LiCu7O4 (P2/m)

This crystal was derived from AgCu7O4 (P2/m; itself made from Cu2O by substitution) by replacing Ag by Li.

How was it computed?
We optimised the atoms and lattice with plane-wave PBEsol in VASP, keeping the symmetry. We then ran the hybrid B3LYP (VASP) on the result. For comparison we relaxed it with the machine-learned potential MACE-MPA-0+D3(BJ).

Computing times, on virtual CPUs of a shared server
Method | k-points | One run
PBEsol (VASP) | 6×4×4 | 5.4 min on 1 CPU
r2SCAN (VASP) | 6×4×4 | 6 min on 4 CPUs
B3LYP (VASP) | 3×3×2 | 9.2 min on 4 CPUs
MACE-MPA-0+D3(BJ) | n/a | under 1 s on 1 CPU
One run is the wall time to compute the 12-atom cell from scratch, at fixed geometry with those k-points, plus any analysis of its bands, orbitals and charges, which differs between methods.

Where are the atoms?
The crystal is monoclinic (P2/m). Its primitive cell in JSON:
{"lattice_angstrom": [[4.1891, 0.0, -0.0396], [0.0, 5.9566, 0.0], [-0.0446, 0.0, 6.0231]], "species": ["O", "O", "O", "O", "Cu", "Cu", "Cu", "Cu", "Cu", "Cu", "Cu", "Li"], "fractional": [[0.2527, 0.0, 0.251], [0.7473, 0.0, 0.749], [0.2401, 0.5, 0.7562], [0.7599, 0.5, 0.2438], [0.0, 0.0, 0.5], [0.5159, 0.2474, 0.261], [0.5159, 0.7526, 0.261], [0.0, 0.0, 0.0], [0.4841, 0.7526, 0.739], [0.4841, 0.2474, 0.739], [0.0, 0.5, 0.5], [0.0, 0.5, 0.0]]}

What does the calculation predict?
Property | Method and value
Band gap (eV) | PBEsol gives 0.82, B3LYP gives 2.74
Formation energy (eV/atom) | PBEsol gives −0.588, MACE-MPA-0+D3(BJ) gives −0.594
Volume per atom (Å³) | PBEsol gives 12.52, MACE-MPA-0+D3(BJ) gives 12.66
Bulk modulus (GPa) | MACE-MPA-0+D3(BJ) gives 116

In PBEsol the gap is direct; the valence edge is mainly Cu d.

What is known of its stability?
At 0 K, MACE-MPA-0+D3(BJ) finds no imaginary vibration in a supercell of 24 atoms.